Tetragonal ZrTi3Au4In8 from first principles

ZrTi3Au4In8 was built from TiAuIn2 (P4/mmm) by replacing 25% of the Ti by Zr in an ordered pattern.

VASP relaxed the cell in r2SCAN, with PBE PAW potentials (Ti_sv, Zr_sv, In_d, Au), a 450 eV cutoff, Gaussian smearing of 0.1 eV. A copy was also relaxed with PBEsol (Quantum ESPRESSO), the machine-learned potential SevenNet-0 and SOGGA (VASP).

Computing times, on virtual CPUs of a shared Intel Xeon server
Method | k-points | One run
r2SCAN (VASP) | 5×5×5 | not given
PBEsol (Quantum ESPRESSO) | 5×5×5 | 5 min on 8 CPUs
SOGGA (VASP) | 5×5×5 | not given
SevenNet-0 | n/a | under 1 s on 1 CPU
One run is the wall time to compute the 16-atom cell from scratch, at fixed geometry with those k-points, plus any analysis of its bands, orbitals and charges, which differs between methods.

SOGGA is a GGA for solids, which keeps the gradient expansion to second order. The density of states is a broadened average over interpolated bands, and can be 20% or more from the value at the Fermi level itself.

The crystal is tetragonal (I4/mmm). Its primitive cell in POSCAR format:
ZrTi3Au4In8
1.0
-4.3492 -4.3492 -4.1343
4.3492 4.3492 -4.1343
4.3492 -4.3492 4.1343
Zr Ti In Au
1 3 8 4
Direct
0 0 0
0 0.5 0.5
0.5 0 0.5
0.5 0.5 0
0.4922 0.7447 0.7476
0.5078 0.2553 0.2524
0.9971 0.7447 0.2524
0.0029 0.2553 0.7476
0.7447 0.9971 0.2524
0.7447 0.4922 0.7476
0.2553 0.0029 0.7476
0.2553 0.5078 0.2524
0.7505 0.2495 0
0.7505 0.7505 0.5009
0.2495 0.2495 0.4991
0.2495 0.7505 0

Method | Formation energy (eV/atom) | Volume per atom (Å³) | Bulk modulus (GPa) | Density of states within 0.4 eV of E_F (states/eV per atom)
r2SCAN | −0.323 | 19.55 | n/a | 0.49
PBEsol | −0.309 | 19.01 | n/a | 0.51
SevenNet-0 | −0.204 | 20.28 | 89 | n/a
SOGGA | −0.324 | 18.84 | n/a | 0.50

It has no band gap in r2SCAN.

At 0 K, SevenNet-0 finds a vibration that is very soft or unstable. Its r2SCAN energy of mixing from TiAuIn2 and ZrAuIn2 in the P4/mmm structure is +4 meV/atom.